Relaxed structures: AlVO4

In AlVO4, one V atom in 4 was replaced by Ge or Ru. All runs used one cell of 24 atoms, in which the atoms and the lattice relaxed.

Ge substituting for V in AlVO4 (F-43m), 1 in 4, spin-polarized, relaxed in r2SCAN:
{"group": "P-43m", "cell": {"a": 7.953}, "sites": [["Al", "4e", 0.2514, 0.2514, 0.7486], ["Ge", "1b", 0.5, 0.5, 0.5], ["O", "4e", 0.3752, 0.3752, 0.6248], ["O", "12i", 0.1226, 0.1226, 0.6245], ["V", "3d", 0, 0, 0.5]]}

Ge substituting for V in AlVO4 (F-43m), 1 in 4, spin-polarized, relaxed in PBEsol:
{"group": "P-43m", "cell": {"a": 7.971}, "sites": [["Al", "4e", 0.2513, 0.2513, 0.7487], ["Ge", "1b", 0.5, 0.5, 0.5], ["O", "4e", 0.375, 0.375, 0.625], ["O", "12i", 0.1223, 0.1223, 0.6244], ["V", "3d", 0, 0, 0.5]]}

Ru substituting for V in AlVO4 (F-43m), 1 in 4, spin-polarized, relaxed in r2SCAN:
24
Lattice="-5.4211 5.4229 0.0083 0.0023 -0.0097 -7.8098 -5.4236 -5.4254 -0.005" pbc="T T T"
Al -5.388 5.102 -7.747
O -9.33 -0.809 -6.922
O -4.015 0.439 -6.87
O -6.906 0.793 -6.945
O -1.369 -0.475 -6.729
Ru -8.112 0.004 -5.843
V -2.738 -0.004 -5.841
O -3.243 -1.312 -4.881
O -2.328 1.338 -4.883
O -8.925 1.218 -4.762
O -7.327 -1.209 -4.741
Al -7.851 -2.665 -3.888
Al -3.034 -2.741 -3.901
O -6.793 2.582 -3.378
O -4.063 2.96 -3.32
O -6.795 -2.906 -2.517
O -4.057 -2.588 -2.493
V -5.444 2.735 -2.355
V -5.437 -2.736 -1.516
O -5.295 1.328 -1.419
O -5.62 4.064 -1.316
O -5.263 -4.089 -0.504
O -5.634 -1.358 -0.541
Al -5.465 0.296 -0.02
